Relaxed structures: ZrTi2TaN4

In ZrTi2TaN4, every Ti atom was replaced by V, Ru or Hf. Each began in the structure of ZrTi2TaN4, and the atoms and the lattice relaxed within its symmetry.

ZrV2TaN4 (P2/m), spin-polarized, unstable to distortion according to a learned potential, relaxed in PBEsol:
{"group": "P2/m", "cell": {"a": 5.169, "b": 3.055, "c": 5.297, "beta": 109.93}, "sites": [["N", "2m", 0.2637, 0, 0.7474], ["N", "2n", 0.2674, 0.5, 0.2634], ["Ta", "1f", 0, 0.5, 0.5], ["V", "1e", 0.5, 0.5, 0], ["V", "1g", 0.5, 0, 0.5], ["Zr", "1a", 0, 0, 0]]}

ZrRu2TaN4 (P2/m), unstable to distortion according to a learned potential, relaxed in PBEsol:
{"group": "P2/m", "cell": {"a": 4.808, "b": 3.253, "c": 5.63, "beta": 112.92}, "sites": [["N", "2m", 0.2602, 0, 0.7459], ["N", "2n", 0.2653, 0.5, 0.2626], ["Ru", "1e", 0.5, 0.5, 0], ["Ru", "1g", 0.5, 0, 0.5], ["Ta", "1f", 0, 0.5, 0.5], ["Zr", "1a", 0, 0, 0]]}

ZrHf2TaN4 (P2/m), relaxed in PBEsol:
{"group": "P2/m", "cell": {"a": 5.48, "b": 3.169, "c": 5.488, "beta": 109.37}, "sites": [["Hf", "1f", 0, 0.5, 0.5], ["Hf", "1g", 0.5, 0, 0.5], ["N", "2m", 0.2546, 0, 0.7493], ["N", "2n", 0.2561, 0.5, 0.2548], ["Ta", "1e", 0.5, 0.5, 0], ["Zr", "1a", 0, 0, 0]]}

ZrHf2TaN4 (P2/m), held on the lattice of ZrTi2TaN4, relaxed in r2SCAN:
{"group": "P2/m", "cell": {"a": 5.344, "b": 3.091, "c": 5.35, "beta": 109.39}, "sites": [["Hf", "1e", 0.5, 0.5, 0], ["Hf", "1g", 0.5, 0, 0.5], ["N", "2m", 0.2521, 0, 0.7467], ["N", "2n", 0.2556, 0.5, 0.2556], ["Ta", "1f", 0, 0.5, 0.5], ["Zr", "1a", 0, 0, 0]]}

ZrHf2TaN4 (P2/m), held on the lattice of ZrTi2TaN4, relaxed in PBEsol:
{"group": "P2/m", "cell": {"a": 5.308, "b": 3.07, "c": 5.317, "beta": 109.38}, "sites": [["Hf", "1e", 0.5, 0.5, 0], ["Hf", "1g", 0.5, 0, 0.5], ["N", "2m", 0.2499, 0, 0.7455], ["N", "2n", 0.2535, 0.5, 0.2554], ["Ta", "1f", 0, 0.5, 0.5], ["Zr", "1a", 0, 0, 0]]}
